Relaxed structures: Sn2Cd2SeTe3

In Sn2Cd2SeTe3, every Sn atom was replaced by Pt or Pb. Each began in the structure of Sn2Cd2SeTe3, and the atoms and the lattice relaxed within its symmetry.

Pt2Cd2SeTe3 (I4/mmm), unstable to distortion according to a learned potential, relaxed in PBEsol (GPAW):
{"group": "I4/mmm", "cell": {"a": 5.654, "c": 11.212}, "sites": [["Cd", "4e", 0, 0, 0.2407], ["Pt", "4c", 0, 0.5, 0], ["Se", "2a", 0, 0, 0], ["Te", "2b", 0, 0, 0.5], ["Te", "4d", 0, 0.5, 0.25]]}

Pb2Cd2SeTe3 (I4/mmm), unstable to distortion according to a learned potential, relaxed in PBEsol (GPAW):
{"group": "I4/mmm", "cell": {"a": 6.106, "c": 12.385}, "sites": [["Cd", "4e", 0, 0, 0.2373], ["Pb", "4c", 0, 0.5, 0], ["Se", "2a", 0, 0, 0], ["Te", "2b", 0, 0, 0.5], ["Te", "4d", 0, 0.5, 0.25]]}

Pb2Cd2SeTe3 (I4/mmm), held on the lattice of Sn2Cd2SeTe3, relaxed in r2SCAN (VASP):
{"group": "I4/mmm", "cell": {"a": 6.11, "c": 12.352}, "sites": [["Cd", "4e", 0, 0, 0.2374], ["Pb", "4c", 0, 0.5, 0], ["Se", "2a", 0, 0, 0], ["Te", "2b", 0, 0, 0.5], ["Te", "4d", 0, 0.5, 0.25]]}

Pb2Cd2SeTe3 (I4/mmm), held on the lattice of Sn2Cd2SeTe3, relaxed in PBEsol (GPAW):
{"group": "I4/mmm", "cell": {"a": 6.018, "c": 12.173}, "sites": [["Cd", "4e", 0, 0, 0.2389], ["Pb", "4c", 0, 0.5, 0], ["Se", "2a", 0, 0, 0], ["Te", "2b", 0, 0, 0.5], ["Te", "4d", 0, 0.5, 0.25]]}
